Relaxed structures: Cs2NaAlCl6

One point defect at a time was put into Cs2NaAlCl6: Cl vacancy; Cs vacancy; H interstitial. The perfect cell has 30 atoms. Its lattice was held, and the atoms relaxed.

A neutral Cl vacancy in Cs2NaAlCl6 (Fm-3m), 30-atom cell, spin-polarized, relaxed in PBEsol (VASP):
29
Lattice="0 -5.1026 -5.1026 0 -5.1026 5.1026 -15.3079 -5.1026 0" pbc="T T T"
Cl -15.246 -10.205 -2.707
Cs -12.825 -7.654 -2.551
Cs -7.656 -7.654 -2.551
Cs -2.489 -7.654 -2.551
Cl -10.255 -10.205 -2.352
Cl -5.117 -5.103 -2.338
Cl -15.246 -12.912 0
Cl -10.255 -12.557 0
Cl -12.549 -10.205 0
Al -10.252 -10.205 0
Cl -7.93 -10.205 0
Na -5.077 -10.205 0
Cl -2.273 -10.205 0
Cl -10.255 -7.853 0
Cl -15.246 -7.498 0
Cl -5.117 -7.441 0
Al -15.248 -5.103 0
Na -10.156 -5.103 0
Cl -7.442 -5.103 0
Al -5.102 -5.103 0
Cl -2.793 -5.103 0
Na -0.03 -5.103 0
Cl -5.117 -2.765 0
Cl -5.117 -5.103 2.338
Cl -10.255 -10.205 2.352
Cs -12.825 -7.654 2.551
Cs -7.656 -7.654 2.551
Cs -2.489 -7.654 2.551
Cl -15.246 -10.205 2.707

A neutral Cs vacancy in Cs2NaAlCl6 (Fm-3m), 30-atom cell, spin-polarized, relaxed in PBEsol (VASP):
{"group": "I-4m2", "cell": {"a": 7.216, "c": 30.616}, "sites": [["Al", "2a", 0, 0, 0], ["Al", "4e", 0, 0, 0.3339], ["Cl", "4e", 0, 0, 0.0763], ["Cl", "4e", 0, 0, 0.2592], ["Cl", "4e", 0, 0, 0.4107], ["Cl", "8g", 0.2285, 0.2285, 0], ["Cl", "16j", 0.2261, 0.2292, 0.3351], ["Cs", "2c", 0, 0.5, 0.25], ["Cs", "4f", 0, 0.5, 0.0824], ["Cs", "4f", 0, 0.5, 0.5841], ["Na", "2b", 0, 0, 0.5], ["Na", "4e", 0, 0, 0.17]]}

A neutral H interstitial in Cs2NaAlCl6 (Fm-3m), 30-atom cell, spin-polarized, relaxed in PBEsol (VASP):
31
Lattice="0 -5.1026 -5.1026 0 -5.1026 5.1026 -15.3079 -5.1026 0" pbc="T T T"
Cl -0.172 -5.155 -2.775
Cs -2.649 -7.692 -2.552
Cs -7.678 -7.641 -2.557
Cs -12.8 -7.565 -2.481
Cl -10.211 -10.167 -2.311
Cl -5.127 -5.119 -2.341
Cl -10.149 -12.489 0.009
Cl -2.617 -10.271 -0.012
Al -0.399 -10.268 -0.013
Cl -12.579 -10.215 0.003
Al -10.223 -10.186 0.007
Na -5.271 -10.222 -0.004
Cl -7.889 -10.116 0.017
Cl -10.271 -7.851 0.01
Cl -0.189 -7.933 -0.013
Cl -5.126 -7.456 -0.004
H -13.951 -5.245 -0.022
Na -0.051 -5.171 -0.013
Na -9.947 -5.141 0.001
Cl -7.399 -5.115 -0.002
Al -5.091 -5.121 -0.004
Cl -2.801 -5.124 -0.005
Cl -5.128 -2.782 -0.004
Cl -0.191 -2.418 -0.011
Cl -12.441 -4.697 0.05
Cl -10.227 -10.168 2.33
Cl -5.126 -5.119 2.334
Cs -2.648 -7.695 2.535
Cs -12.797 -7.582 2.513
Cs -7.678 -7.638 2.566
Cl -0.176 -5.154 2.746
